Computed properties of SnGeSb4Te2S6 (Cm)

SnGeSb4Te2S6 was modelled from SnGeSb4Te8 (Cm; itself made from GeSb2Te4 by substitution) by replacing 75% of the Te by S in an ordered pattern.

How was it computed?
The geometry is from rev-vdW-DF2 (VASP, 500 eV cutoff) under symmetry constraints.

Computing times, on virtual CPUs of a shared server
Method | k-points | One run
rev-vdW-DF2 (VASP) | 5×3×5 | 2.7 min on 12 CPUs
One run is the wall time to compute the 14-atom cell from scratch, at fixed geometry with those k-points, plus any analysis of its bands, orbitals and charges, which differs between methods.

The formation energy's elemental references include the S8 molecule.

Where are the atoms?
The crystal is monoclinic, Cm (No. 8), with a = 26.178 Å, b = 4.027 Å, c = 6.911 Å, β = 92.9°. Its sites are Ge 2a (0.3564, 0, 0.793); Sn 2a (0.8626, 0, 0.313); Sb 2a (0.6323, 0, 0.190), 2a (0.4997, 0, 0.502), 2a (0.1354, 0, 0.699), 2a (0.9991, 0, 0.999); S 2a (0.3119, 0, 0.473), 2a (0.1857, 0, 0.040), 2a (0.0647, 0, 0.348), 2a (0.4441, 0, 0.154), 2a (0.5631, 0, 0.845), 2a (0.9439, 0, 0.656); Te 2a (0.7963, 0, 0.945), 2a (0.7049, 0, 0.541). Sn has 5 S at 2.68 to 3.17 and 1 Te at 3.01 Å; Ge has 1 S at 2.44 and 2 Te at 2.79 Å.

What does the calculation predict?
Property | rev-vdW-DF2
Formation energy (eV/atom) | −0.313
Volume per atom (Å³) | 25.99

GLLB-SC in the program GPAW has no result, as it needs a gap in the underlying bands, and they have none.

What is known of its stability?
Its rev-vdW-DF2 energy of mixing from SnGeSb4Te8 and SnGeSb4S8 in the Cm structure is −6 meV/atom.